Relaxed structures: As

Sheets with different numbers of (0001) layers were taken from layered As, stacked as in the bulk. Each sheet stands free in vacuum, and its atoms and in-plane lattice relaxed.

A sheet of As (R-3m), 1 layer, relaxed in PBE+D3(BJ):
2
Lattice="3.5712 0 0 -1.7856 3.0928 0 0 0 14.2896" pbc="T T F"
As 1.786 1.031 6.446
As 0 2.062 7.844

A sheet of As (R-3m), 2 layers, relaxed in PBE+D3(BJ):
4
Lattice="3.6709 0 0 -1.8354 3.1791 0 0 0 17.8849" pbc="T T F"
As 1.835 1.06 6.479
As 0 2.119 7.824
As 0 0 10.06
As 1.835 1.06 11.406

A sheet of As (R-3m), 3 layers, relaxed in PBE+D3(BJ):
6
Lattice="3.709 0 0 -1.8545 3.2121 0 0 0 21.4801" pbc="T T F"
As 1.855 1.071 6.588
As 0 2.141 7.919
As 0 0 10.083
As 1.855 1.071 11.397
As 0 2.141 13.561
As 0 0 14.892
